Crystal record: Hf2TiCN2 (Pm)

This crystal was built from Hf2ZrN3 (P2/m; itself made from HfN by substitution) by replacing 33.3% of the N by C in an ordered pattern, then replacing Zr by Ti.

Structure relaxed by PBEsol in the program VASP. Relaxed separately: the machine-learned potential PET-MAD-S 1.6.

Computing times, on virtual CPUs of a shared server
Method | k-points | One run
PBEsol (VASP) | 5×9×4 | 3.7 min on 1 CPU
PET-MAD-S 1.6 | n/a | under 1 s on 1 CPU
One run is the wall time to compute the 12-atom cell from scratch, at fixed geometry with those k-points, plus any analysis of its bands, orbitals and charges, which differs between methods.

The density of states is a broadened average over interpolated bands, and can be 20% or more from the value at the Fermi level itself. The formation energy's elemental references include diamond-cubic C.

The crystal is monoclinic (Pm). Its primitive cell in extended XYZ format, in Å:
12
Lattice="-5.4644 0 0.0192 0 -3.1406 0 -0.0271 0 7.6797" pbc="T T T"
N -4.571 0 5.136
N -0.908 0 2.544
N -3.671 -1.57 2.541
N -2.75 0 0.031
C -1.806 -1.57 5.163
C -5.463 -1.57 0.034
Ti -0.905 0 6.418
Ti -4.618 0 1.239
Hf -3.667 -1.57 6.445
Hf -2.727 0 3.87
Hf -1.828 -1.57 1.254
Hf -5.472 -1.57 3.859

Method | Formation energy (eV/atom) | Volume per atom (Å³) | Bulk modulus (GPa) | Density of states within 0.4 eV of E_F (states/eV per atom)
PBEsol | −1.665 | 10.98 | n/a | 0.31
PET-MAD-S 1.6 | −1.702 | 11.26 | 230 | n/a

It has no band gap in PBEsol, and the states at the Fermi level are mainly Ti d and Hf d.

At 0 K, PET-MAD-S 1.6 finds no imaginary vibration in a supercell of 24 atoms.